Relaxed structures: Ca2BiAsO6

In Ca2BiAsO6, one Bi atom in 4 was replaced by Ti, Zr or Sb. All runs used one cell of 40 atoms, in which the atoms and the lattice relaxed.

Ca2BiAsO6 (Cmc21), relaxed in HSE06:
{"group": "Cmc2_1", "cell": {"a": 8.912, "b": 12.089, "c": 5.534}, "sites": [["As", "4a", 0, 0.1833, 0.0438], ["Bi", "4a", 0, 0.4122, 0.4867], ["Ca", "8b", 0.1988, 0.1073, 0.4973], ["O", "4a", 0, 0.0581, 0.1829], ["O", "4a", 0, 0.1777, 0.7402], ["O", "8b", 0.1508, 0.4976, 0.7472], ["O", "8b", 0.1553, 0.2465, 0.1507]]}

Ca2BiAsO6 (Cmc21), relaxed in PBEsol:
{"group": "Cmc2_1", "cell": {"a": 8.86, "b": 11.815, "c": 5.538}, "sites": [["As", "4a", 0, 0.1827, 0.9571], ["Bi", "4a", 0, 0.4086, 0.5144], ["Ca", "8b", 0.1975, 0.1055, 0.5011], ["O", "4a", 0, 0.0501, 0.8306], ["O", "4a", 0, 0.1855, 0.2637], ["O", "8b", 0.1537, 0.4965, 0.2535], ["O", "8b", 0.1573, 0.2456, 0.8406]]}

Ca2BiAsO6 (Cmc21), relaxed in r2SCAN:
{"group": "Cmc2_1", "cell": {"a": 8.872, "b": 11.924, "c": 5.553}, "sites": [["As", "4a", 0, 0.1821, 0.9576], ["Bi", "4a", 0, 0.4099, 0.5114], ["Ca", "8b", 0.1973, 0.1061, 0.5014], ["O", "4a", 0, 0.0522, 0.8291], ["O", "4a", 0, 0.1823, 0.2614], ["O", "8b", 0.1523, 0.4976, 0.2514], ["O", "8b", 0.1565, 0.2447, 0.8454]]}

Ti substituting for Bi in Ca2BiAsO6 (Cmc21), 1 in 4, spin-polarized, relaxed in HSE06:
40
Lattice="-8.9227 -0.0096 0.0019 -4.4689 -6.0077 5.5039 4.4666 6.0111 5.5055" pbc="T T T"
O -5.811 -0.052 1.387
O -3.117 -0.053 1.385
O -8.935 -0.701 1.75
As -8.926 -2.219 2.507
Bi -4.463 -1.087 2.822
Ca -7.162 1.291 2.77
Ca -1.747 1.279 2.766
O -8.923 -2.172 4.19
O -5.804 0.018 4.153
O -3.115 0.015 4.152
O -4.456 3.803 4.18
O 0.007 0.675 4.503
O -5.841 -3.065 4.646
O -3.076 -3.069 4.65
O -1.4 2.931 4.654
O 1.392 2.946 4.651
As 0 2.204 5.242
As -4.461 -3.816 5.266
Ca -7.132 -1.318 5.539
Ca -1.79 -1.319 5.54
Ca -2.67 4.702 5.485
Ca 2.676 4.706 5.484
Bi -8.931 -4.95 5.602
Bi -4.456 1.042 5.562
O -4.463 -3.843 6.941
O -5.766 -0.083 6.942
O -3.145 -0.077 6.943
O 0.004 2.152 6.928
O -8.916 -0.71 7.27
O -10.292 -3.005 7.386
O -7.555 -3.012 7.384
O -5.841 3.025 7.414
O -3.072 3.038 7.411
As -8.921 -2.241 8.004
Ti -4.455 -0.526 8.322
Ca -7.163 1.274 8.264
Ca -1.752 1.285 8.265
O -5.78 0.017 9.612
O -3.136 0.032 9.61
O 0.005 0.671 10.016

Ti substituting for Bi in Ca2BiAsO6 (Cmc21), 1 in 4, spin-polarized, relaxed in PBEsol:
40
Lattice="-8.8628 0.0009 -0.0001 -4.4307 -5.8858 5.5024 4.4308 5.8801 5.4961" pbc="T T T"
O -5.793 -0.054 1.382
O -3.064 -0.054 1.382
O -8.86 -0.589 1.816
As -8.86 -2.157 2.509
Bi -4.429 -1.099 2.825
Ca -7.135 1.247 2.757
Ca -1.722 1.247 2.757
O -8.86 -2.202 4.209
O -5.789 0.036 4.152
O -3.068 0.036 4.152
O -4.429 3.643 4.19
O -5.82 -3.007 4.599
O -3.037 -3.007 4.599
O 0.002 0.565 4.571
O -1.41 2.851 4.625
O 1.415 2.851 4.626
As -4.428 -3.74 5.267
As 0.003 2.143 5.253
Ca -7.093 -1.262 5.525
Ca -1.764 -1.263 5.525
Ca -2.658 4.617 5.466
Ca 2.663 4.617 5.466
Bi -8.859 -4.801 5.608
Bi -4.428 1.077 5.558
O -5.743 -0.089 6.949
O -3.115 -0.09 6.949
O -4.428 -3.687 6.956
O 0.002 2.176 6.958
O -10.234 -2.946 7.325
O -7.486 -2.947 7.325
O -8.859 -0.619 7.315
O -5.825 2.988 7.351
O -3.033 2.987 7.352
As -8.86 -2.194 7.994
Ti -4.429 -0.53 8.309
Ca -7.121 1.238 8.251
Ca -1.737 1.237 8.251
O -5.751 0.01 9.588
O -3.106 0.01 9.588
O 0.002 0.571 10.052

Ti substituting for Bi in Ca2BiAsO6 (Cmc21), 1 in 4, spin-polarized, relaxed in r2SCAN:
40
Lattice="-8.8836 -0.0003 -0.0002 -4.4419 -5.9266 5.52 4.4421 5.9256 5.5189" pbc="T T T"
O -5.795 -0.045 1.378
O -3.085 -0.044 1.378
O -8.882 -0.614 1.817
As -8.881 -2.166 2.521
Bi -4.439 -1.093 2.817
Ca -7.151 1.263 2.767
Ca -1.728 1.263 2.767
O -8.881 -2.183 4.209
O -5.79 0.024 4.153
O -3.087 0.022 4.154
O -4.439 3.705 4.195
O -5.825 -3.039 4.64
O -3.051 -3.043 4.641
O 0.007 0.596 4.579
O -1.4 2.871 4.655
O 1.405 2.875 4.656
As -4.44 -3.771 5.29
As 0.004 2.158 5.268
Ca -7.112 -1.279 5.544
Ca -1.767 -1.282 5.545
Ca -2.669 4.648 5.491
Ca 2.676 4.651 5.491
Bi -8.882 -4.854 5.605
Bi -4.438 1.062 5.562
O -4.439 -3.728 6.97
O -5.752 -0.078 6.955
O -3.124 -0.08 6.956
O 0.002 2.165 6.961
O -8.88 -0.635 7.345
O -10.251 -2.949 7.381
O -7.51 -2.948 7.381
O -5.828 3.017 7.41
O -3.049 3.018 7.41
As -8.881 -2.197 8.029
Ti -4.438 -0.541 8.328
Ca -7.141 1.249 8.281
Ca -1.735 1.25 8.281
O -5.763 0.006 9.621
O -3.116 0.009 9.621
O 0.001 0.597 10.103

Zr substituting for Bi in Ca2BiAsO6 (Cmc21), 1 in 4, spin-polarized, relaxed in HSE06:
40
Lattice="-8.9365 0 0 -4.4682 -5.8282 5.5449 4.4682 5.8285 5.5487" pbc="T T T"
O -5.826 -0.037 1.363
O -3.111 -0.037 1.363
O -8.936 -0.528 1.848
As -8.937 -2.095 2.526
Bi -4.468 -1.04 2.819
Ca -7.202 1.321 2.78
Ca -1.734 1.321 2.78
O -8.936 -2.143 4.204
O -5.821 0.073 4.158
O -3.116 0.073 4.158
O -4.468 3.578 4.192
O 0 0.588 4.645
O -5.844 -3.006 4.66
O -3.093 -3.006 4.66
O -1.381 2.878 4.715
O 1.381 2.878 4.715
As 0 2.136 5.331
As -4.468 -3.748 5.371
Bi -8.936 -4.857 5.542
Ca -7.158 -1.274 5.527
Ca -1.778 -1.274 5.527
Ca -2.717 4.583 5.522
Ca 2.717 4.583 5.522
Bi -4.468 1.023 5.601
O -5.78 -0.151 6.967
O -3.157 -0.151 6.967
O 0 2.153 7.014
O -10.305 -2.876 7.392
O -7.568 -2.876 7.392
O -8.937 -0.589 7.408
O -5.847 2.99 7.447
O -3.089 2.99 7.447
O -4.468 -2.97 7.642
As -8.936 -2.155 8.055
Zr -4.468 -1.037 8.291
Ca -7.181 1.19 8.331
Ca -1.755 1.19 8.331
O -5.791 -0.114 9.627
O -3.146 -0.114 9.627
O 0 0.539 10.087

Zr substituting for Bi in Ca2BiAsO6 (Cmc21), 1 in 4, spin-polarized, relaxed in PBEsol:
40
Lattice="-8.8858 0 0 -4.4429 -5.7427 5.5155 4.4429 5.7622 5.5395" pbc="T T T"
O -5.819 -0.053 1.377
O -3.066 -0.053 1.377
O -8.886 -0.476 1.847
As -8.886 -2.069 2.511
Bi -4.443 -1.062 2.839
Ca -7.168 1.279 2.763
Ca -1.718 1.279 2.763
O -8.886 -2.152 4.203
O -5.813 0.092 4.165
O -3.073 0.092 4.165
O -4.443 3.481 4.204
O -5.825 -2.948 4.608
O -3.061 -2.948 4.608
O 0 0.555 4.643
O -1.381 2.88 4.635
O 1.381 2.88 4.635
As 0 2.136 5.296
As -4.443 -3.693 5.365
Bi -8.886 -4.742 5.548
Ca -7.119 -1.234 5.513
Ca -1.766 -1.234 5.513
Ca -2.71 4.553 5.505
Ca 2.71 4.553 5.505
Bi -4.443 1.054 5.605
O -5.763 -0.148 6.975
O -3.123 -0.148 6.975
O 0 2.198 6.995
O -10.261 -2.841 7.329
O -7.511 -2.841 7.329
O -8.886 -0.532 7.391
O -5.831 2.954 7.392
O -3.054 2.954 7.392
O -4.443 -2.954 7.575
As -8.886 -2.124 8.024
Zr -4.443 -1.022 8.299
Ca -7.148 1.184 8.311
Ca -1.738 1.184 8.311
O -5.769 -0.069 9.608
O -3.117 -0.069 9.608
O 0 0.503 10.05

Zr substituting for Bi in Ca2BiAsO6 (Cmc21), 1 in 4, spin-polarized, relaxed in r2SCAN:
40
Lattice="-8.903 0 0 -4.4515 -5.7846 5.5406 4.4515 5.8045 5.565" pbc="T T T"
O -5.818 -0.039 1.369
O -3.085 -0.039 1.369
O -8.903 -0.493 1.861
As -8.903 -2.074 2.527
Bi -4.451 -1.051 2.827
Ca -7.184 1.299 2.776
Ca -1.719 1.299 2.776
O -8.903 -2.139 4.209
O -5.812 0.08 4.167
O -3.091 0.08 4.167
O -4.451 3.538 4.208
O -5.831 -2.987 4.652
O -3.072 -2.987 4.652
O 0 0.571 4.667
O -1.382 2.878 4.696
O 1.382 2.878 4.696
As 0 2.138 5.331
As -4.452 -3.731 5.378
Bi -8.903 -4.793 5.548
Ca -7.139 -1.249 5.535
Ca -1.764 -1.249 5.535
Ca -2.717 4.576 5.533
Ca 2.717 4.576 5.533
Bi -4.451 1.045 5.609
O -5.769 -0.139 6.984
O -3.134 -0.139 6.984
O 0 2.182 7.019
O -10.275 -2.846 7.386
O -7.531 -2.846 7.386
O -8.903 -0.55 7.428
O -5.836 2.992 7.451
O -3.067 2.992 7.451
O -4.451 -2.958 7.641
As -8.903 -2.129 8.063
Zr -4.451 -1.025 8.316
Ca -7.162 1.195 8.341
Ca -1.741 1.195 8.341
O -5.778 -0.083 9.644
O -3.125 -0.083 9.644
O 0 0.521 10.1

Sb substituting for Bi in Ca2BiAsO6 (Cmc21), 1 in 4, relaxed in HSE06:
40
Lattice="-8.9053 0 0 -4.4527 -6.0905 5.5161 4.4527 6.0755 5.5001" pbc="T T T"
O -5.798 -0.023 1.385
O -3.108 -0.023 1.385
O -8.905 -0.737 1.717
As -8.905 -2.231 2.515
Bi -4.453 -1.062 2.827
Ca -7.146 1.327 2.782
Ca -1.759 1.327 2.782
O -8.905 -2.148 4.196
O -5.795 0.025 4.158
O -3.11 0.025 4.158
O -4.453 3.919 4.173
O 0 0.712 4.487
O -5.836 -3.094 4.686
O -3.069 -3.094 4.686
O -1.409 2.956 4.732
O 1.409 2.956 4.732
As -4.453 -3.874 5.263
As 0 2.214 5.281
Ca -7.12 -1.323 5.544
Ca -1.785 -1.323 5.544
Ca -2.667 4.756 5.503
Ca 2.667 4.756 5.503
Bi -8.905 -5.016 5.601
Bi -4.453 1.084 5.565
O -4.453 -4.018 6.928
O -5.757 -0.018 6.938
O -3.148 -0.018 6.938
O 0 2.123 6.963
O -8.905 -0.753 7.222
O -10.284 -3.031 7.423
O -7.527 -3.031 7.423
O -5.837 3.072 7.435
O -3.068 3.072 7.435
As -8.905 -2.256 8.009
Sb -4.453 -0.932 8.31
Ca -7.135 1.321 8.284
Ca -1.77 1.321 8.284
O -5.758 0.009 9.611
O -3.147 0.009 9.611
O 0 0.71 9.947

Sb substituting for Bi in Ca2BiAsO6 (Cmc21), 1 in 4, relaxed in PBEsol:
40
Lattice="-8.85 0 0 -4.425 -5.9398 5.5172 4.425 5.9331 5.5099" pbc="T T T"
O -5.788 -0.032 1.392
O -3.062 -0.032 1.392
O -8.85 -0.617 1.799
As -8.85 -2.17 2.522
Bi -4.425 -1.08 2.838
Ca -7.114 1.274 2.775
Ca -1.736 1.274 2.775
O -8.85 -2.189 4.222
O -5.785 0.041 4.165
O -3.065 0.041 4.165
O -4.425 3.738 4.202
O -5.818 -3.022 4.633
O -3.032 -3.022 4.633
O 0 0.601 4.57
O -1.42 2.878 4.691
O 1.42 2.878 4.691
As -4.425 -3.782 5.265
As 0 2.16 5.293
Ca -7.091 -1.26 5.538
Ca -1.759 -1.26 5.538
Ca -2.662 4.668 5.506
Ca 2.662 4.668 5.506
Bi -8.85 -4.846 5.611
Bi -4.425 1.104 5.578
O -4.425 -3.819 6.95
O -5.746 -0.036 6.948
O -3.104 -0.036 6.948
O 0 2.175 6.995
O -8.85 -0.629 7.3
O -10.238 -2.939 7.38
O -7.462 -2.939 7.38
O -5.818 3.013 7.393
O -3.032 3.013 7.393
As -8.85 -2.186 8.021
Sb -4.425 -0.952 8.332
Ca -7.105 1.266 8.283
Ca -1.745 1.266 8.283
O -5.747 0.023 9.628
O -3.103 0.023 9.628
O 0 0.605 10.024

Sb substituting for Bi in Ca2BiAsO6 (Cmc21), 1 in 4, relaxed in r2SCAN:
40
Lattice="-8.8643 0 0 -4.4322 -6.0005 5.5306 4.4322 5.9899 5.5192" pbc="T T T"
O -5.785 -0.018 1.382
O -3.079 -0.018 1.382
O -8.864 -0.651 1.793
As -8.864 -2.185 2.531
Bi -4.432 -1.075 2.825
Ca -7.127 1.294 2.784
Ca -1.738 1.294 2.784
O -8.864 -2.172 4.22
O -5.782 0.026 4.162
O -3.082 0.026 4.162
O -4.432 3.81 4.197
O 0 0.629 4.572
O -5.821 -3.066 4.672
O -3.044 -3.066 4.672
O -1.415 2.893 4.728
O 1.415 2.893 4.728
As -4.432 -3.829 5.281
As 0 2.17 5.308
Ca -2.667 4.705 5.516
Ca 2.667 4.705 5.516
Bi -8.864 -4.911 5.606
Ca -7.101 -1.283 5.554
Ca -1.763 -1.283 5.554
Bi -4.432 1.099 5.571
O -4.432 -3.905 6.953
O -5.743 -0.019 6.952
O -3.122 -0.019 6.952
O 0 2.154 6.998
O -8.864 -0.666 7.308
O -10.247 -2.962 7.421
O -7.482 -2.962 7.421
O -5.821 3.051 7.435
O -3.044 3.051 7.435
As -8.864 -2.205 8.041
Sb -4.432 -0.942 8.327
Ca -7.116 1.285 8.303
Ca -1.748 1.285 8.303
O -5.743 0.006 9.633
O -3.121 0.006 9.633
O 0 0.633 10.036
